Relaxed structures: Sc2AlN3

In Sc2AlN3, every Sc atom was replaced by Ga, Y or In. Each began in the structure of Sc2AlN3, and the atoms and the lattice relaxed within its symmetry.

Y2AlN3 (Immm), unstable to distortion according to a learned potential, relaxed in PBEsol (VASP):
{"group": "Immm", "cell": {"a": 3.24, "b": 4.78, "c": 9.708}, "sites": [["Al", "2c", 0, 0, 0.5], ["N", "2b", 0, 0.5, 0.5], ["N", "4j", 0, 0.5, 0.1482], ["Y", "4i", 0, 0, 0.1662]]}

In2AlN3 (Immm), unstable to distortion according to a learned potential, relaxed in PBEsol (VASP):
{"group": "Immm", "cell": {"a": 3.134, "b": 4.516, "c": 9.527}, "sites": [["Al", "2c", 0, 0, 0.5], ["In", "4i", 0, 0, 0.1664], ["N", "2b", 0, 0.5, 0.5], ["N", "4j", 0, 0.5, 0.1475]]}

In2AlN3 (Immm), held on the lattice of Sc2AlN3, relaxed in PBEsol (VASP):
{"group": "Immm", "cell": {"a": 3.061, "b": 4.419, "c": 9.157}, "sites": [["Al", "2c", 0, 0, 0.5], ["In", "4i", 0, 0, 0.1679], ["N", "2b", 0, 0.5, 0.5], ["N", "4j", 0, 0.5, 0.1476]]}
